Relaxed structures: AgCuZn4

In AgCuZn4, every Zn atom was replaced by Al, Cd or In. Each began in the structure of AgCuZn4, and the atoms and the lattice relaxed within its symmetry.

AgCuAl4 (C2/m), relaxed in PBEsol:
{"group": "C2/m", "cell": {"a": 8.83, "b": 3.858, "c": 5.71, "beta": 108.83}, "sites": [["Ag", "2a", 0, 0, 0], ["Al", "4i", 0.1619, 0.5, 0.8211], ["Al", "4i", 0.1661, 0.5, 0.3412], ["Cu", "2c", 0, 0, 0.5]]}

AgCuCd4 (C2/m), unstable to distortion according to a learned potential, relaxed in PBEsol:
{"group": "C2/m", "cell": {"a": 10.456, "b": 3.217, "c": 6.756, "beta": 109.01}, "sites": [["Ag", "2a", 0, 0, 0], ["Cd", "4i", 0.1498, 0.5, 0.3422], ["Cd", "4i", 0.1622, 0.5, 0.8161], ["Cu", "2c", 0, 0, 0.5]]}

AgCuIn4 (started in C2/m), unstable to distortion according to a learned potential, relaxed in PBEsol (doubtful: it relaxed to a cell whose proportions differ from the given one's by over 8%):
{"group": "Immm", "cell": {"a": 3.222, "b": 6.156, "c": 12.574}, "sites": [["Ag", "2a", 0, 0, 0], ["Cu", "2d", 0, 0.5, 0], ["In", "8l", 0, 0.2416, 0.3554]]}

AgCuCd4 (C2/m), held on the lattice of AgCuZn4, relaxed in r2SCAN:
{"group": "C2/m", "cell": {"a": 8.957, "b": 3.413, "c": 5.787, "beta": 108.49}, "sites": [["Ag", "2a", 0, 0, 0], ["Cd", "4i", 0.1587, 0.5, 0.3394], ["Cd", "4i", 0.1633, 0.5, 0.8227], ["Cu", "2c", 0, 0, 0.5]]}

AgCuCd4 (C2/m), held on the lattice of AgCuZn4, relaxed in PBEsol:
{"group": "C2/m", "cell": {"a": 8.809, "b": 3.479, "c": 5.686, "beta": 108.61}, "sites": [["Ag", "2a", 0, 0, 0], ["Cd", "4i", 0.1603, 0.5, 0.3387], ["Cd", "4i", 0.163, 0.5, 0.8235], ["Cu", "2c", 0, 0, 0.5]]}
